Relaxed structures: HfTi2N3

Biaxial strain was applied to HfTi2N3 in the (001) plane. Positive strain is tensile. The atoms and the rest of the lattice relaxed, so that the only stress is the imposed one.

HfTi2N3 (I4/mmm), +0.75% biaxial strain in the (001) plane, relaxed in PBE (Quantum ESPRESSO):
{"group": "I4/mmm", "cell": {"a": 3.114, "c": 13.079}, "sites": [["Hf", "2a", 0, 0, 0], ["N", "2b", 0, 0, 0.5], ["N", "4e", 0, 0, 0.1681], ["Ti", "4e", 0, 0, 0.3256]]}

HfTi2N3 (I4/mmm), +1.5% biaxial strain in the (001) plane, relaxed in PBE (Quantum ESPRESSO):
{"group": "I4/mmm", "cell": {"a": 3.138, "c": 13.039}, "sites": [["Hf", "2a", 0, 0, 0], ["N", "2b", 0, 0, 0.5], ["N", "4e", 0, 0, 0.1683], ["Ti", "4e", 0, 0, 0.3258]]}

HfTi2N3 (I4/mmm), +2.25% biaxial strain in the (001) plane, relaxed in PBE (Quantum ESPRESSO):
{"group": "I4/mmm", "cell": {"a": 3.161, "c": 12.999}, "sites": [["Hf", "2a", 0, 0, 0], ["N", "2b", 0, 0, 0.5], ["N", "4e", 0, 0, 0.1685], ["Ti", "4e", 0, 0, 0.3261]]}

HfTi2N3 (I4/mmm), +2.25% biaxial strain in the (001) plane, other dimensions held, relaxed in PBE (Quantum ESPRESSO):
{"group": "I4/mmm", "cell": {"a": 3.161, "c": 13.12}, "sites": [["Hf", "2a", 0, 0, 0], ["N", "2b", 0, 0, 0.5], ["N", "4e", 0, 0, 0.1682], ["Ti", "4e", 0, 0, 0.3255]]}
